Tetragonal Mo3CuAl4 from first principles

This crystal was modelled from Ru3CuAl4 (P4/mmm; itself made from RuAl by substitution) by replacing Ru by Mo.

r2SCAN: meta-GGA DFT (our DFT code), gave the structure
HSE06: hybrid DFT (our DFT code), at the r2SCAN geometry
PBEsol: plane-wave DFT (our DFT code), relaxed for itself
PET-OMAD-S: machine-learned potential, relaxed for itself

Computing times, on virtual CPUs of a shared Intel Xeon server
Method | k-points | One run
r2SCAN (our DFT code) | 10×10×7 | 94 s on 1 CPU
PBEsol (our DFT code) | 10×10×7 | 72 s on 1 CPU
MS-B86bl (VASP) | 10×10×7 | not given
r2SCAN+SOC (our DFT code) | 10×10×7 | 2.1 min on 8 CPUs
HSE06 (our DFT code) | 8×8×6 | 79 s on 6 CPUs
PET-OMAD-S | n/a | under 1 s on 1 CPU
One run is the wall time to compute the 8-atom cell from scratch, at fixed geometry with those k-points, plus any analysis of its bands, orbitals and charges, which differs between methods.

The cell's proportions changed by 44% as it relaxed. A machine-learned potential finds that this structure, once disturbed, distorts and gains at least 7 meV per atom. HSE06 tends to make a metal's bands too wide and its moments too large, so a GGA is often nearer to measurement. The density of states is a broadened average over interpolated bands, and can be 20% or more from the value at the Fermi level itself.

The crystal is tetragonal (P4/mmm). Its primitive cell in fractional coordinates:
a, b, c = 3.839, 3.839, 7.912 Å; α, β, γ = 90°, 90°, 90°
Al 0.5 0 0.7597
Al 0.5 0 0.2403
Al 0 0.5 0.7597
Al 0 0.5 0.2403
Cu 0 0 0
Mo 0.5 0.5 0
Mo 0.5 0.5 0.5
Mo 0 0 0.5

Formation energy (eV/atom): r2SCAN gives −0.154, PBEsol gives −0.122, PET-OMAD-S gives −0.125
Volume per atom (Å³): r2SCAN gives 14.58, PBEsol gives 14.42, PET-OMAD-S gives 14.45
Bulk modulus (GPa): PBEsol gives 175, PET-OMAD-S gives 172
Density of states at E_F (states/eV per atom): r2SCAN gives 0.54, HSE06 gives 0.44, PBEsol gives 0.62
Highest phonon at Γ (cm⁻¹): PBEsol gives 368, PET-OMAD-S gives 370

It has no band gap in r2SCAN, and the states at the Fermi level are mainly Mo d. It has none in HSE06 either.

At 0 K, PET-OMAD-S finds it unstable, with imaginary vibration in a supercell of 32 atoms (down to 44i cm⁻¹).